Relaxed structures: TiSi

In TiSi, one Ti atom in 16 was replaced by Ni, Zr or Hf. All runs used one cell of 32 atoms, in which the atoms and the lattice relaxed.

Ni substituting for Ti in TiSi (Pnma), 1 in 16, relaxed in PBE (VASP):
32
Lattice="-6.5105 0 -4.9881 6.5137 0 -4.9923 0.0016 -7.2878 -4.9902" pbc="T T T"
Si 0.29 -6.377 -11.758
Si 3.566 -6.377 -10.765
Si -2.938 -6.377 -10.71
Ti -1.142 -4.542 -10.64
Ti 1.156 -6.377 -9.362
Ti 1.158 -2.741 -9.36
Ti -5.36 -6.377 -9.342
Si 2.966 -4.573 -9.264
Si -3.461 -4.588 -9.21
Si -0.358 -4.581 -8.205
Si 6.241 -4.554 -8.221
Si -0.271 -0.912 -8.219
Ti 4.405 -6.377 -8.149
Ti 4.401 -2.778 -8.123
Ti -2.111 -2.688 -8.121
Ni -2.08 -6.377 -8.046
Ti -4.411 -4.56 -6.839
Ti 2.1 -4.579 -6.833
Si -6.225 -2.721 -6.779
Si 0.287 -2.744 -6.781
Ti -4.412 -0.887 -6.831
Ti 2.101 -0.905 -6.841
Si 0.266 -6.377 -6.744
Si -2.985 -2.723 -5.705
Si 3.527 -2.743 -5.707
Ti -1.143 -0.924 -5.65
Ti -1.149 -4.539 -5.622
Ti 5.363 -0.926 -5.624
Ti 1.156 -2.725 -4.369
Si 2.965 -0.893 -4.274
Si -3.462 -0.878 -4.219
Si -0.359 -0.885 -3.215

Zr substituting for Ti in TiSi (Pnma), 1 in 16, relaxed in PBE (VASP):
32
Lattice="-6.5819 0 -5.0427 6.5655 0 -5.0212 -0.0082 -7.3086 -5.032" pbc="T T T"
Si 0.263 -6.395 -11.838
Si -3.034 -6.395 -10.832
Si 3.536 -6.395 -10.725
Ti -1.182 -4.564 -10.711
Ti -5.433 -6.395 -9.422
Ti 1.148 -6.395 -9.41
Si -3.63 -4.536 -9.368
Ti 1.137 -2.738 -9.425
Si 2.98 -4.555 -9.314
Si 6.267 -4.57 -8.268
Si -0.256 -4.541 -8.281
Si -0.307 -0.911 -8.279
Zr -2.15 -6.395 -8.19
Ti 4.43 -6.395 -8.186
Ti -2.137 -2.753 -8.208
Ti 4.437 -2.728 -8.198
Ti -4.464 -4.569 -6.904
Ti 2.122 -4.547 -6.902
Ti -4.452 -0.935 -6.913
Ti 2.11 -0.912 -6.893
Si 0.316 -6.395 -6.804
Si -6.295 -2.751 -6.821
Si 0.278 -2.73 -6.811
Si -3 -2.756 -5.785
Si 3.574 -2.726 -5.774
Ti -1.158 -4.57 -5.672
Ti -1.173 -0.918 -5.679
Ti 5.416 -0.911 -5.662
Ti 1.145 -2.743 -4.393
Si -3.622 -0.945 -4.336
Si 2.989 -0.927 -4.282
Si -0.248 -0.94 -3.249

Hf substituting for Ti in TiSi (Pnma), 1 in 16, relaxed in PBE (VASP):
32
Lattice="-6.572 0 -5.0355 6.5587 0 -5.018 -0.0067 -7.3059 -5.0267" pbc="T T T"
Si 0.268 -6.393 -11.828
Si -3.025 -6.393 -10.817
Si 3.536 -6.393 -10.723
Ti -1.176 -4.565 -10.697
Ti -5.424 -6.393 -9.41
Ti 1.149 -6.393 -9.402
Si -3.62 -4.539 -9.353
Ti 1.139 -2.737 -9.413
Si 2.98 -4.553 -9.307
Si 6.261 -4.568 -8.263
Si -0.257 -4.543 -8.272
Si -0.305 -0.911 -8.271
Hf -2.145 -6.393 -8.181
Ti 4.426 -6.393 -8.18
Ti -2.132 -2.753 -8.198
Ti 4.433 -2.727 -8.189
Ti -4.452 -4.569 -6.898
Ti 2.12 -4.547 -6.895
Ti -4.445 -0.932 -6.904
Ti 2.113 -0.91 -6.889
Si 0.314 -6.393 -6.797
Si -6.285 -2.751 -6.811
Si 0.28 -2.729 -6.803
Si -2.994 -2.752 -5.776
Si 3.572 -2.728 -5.767
Ti -1.157 -4.57 -5.671
Ti -1.17 -0.914 -5.67
Ti 5.408 -0.909 -5.662
Ti 1.146 -2.742 -4.386
Si -3.614 -0.941 -4.326
Si 2.987 -0.926 -4.28
Si -0.251 -0.937 -3.245
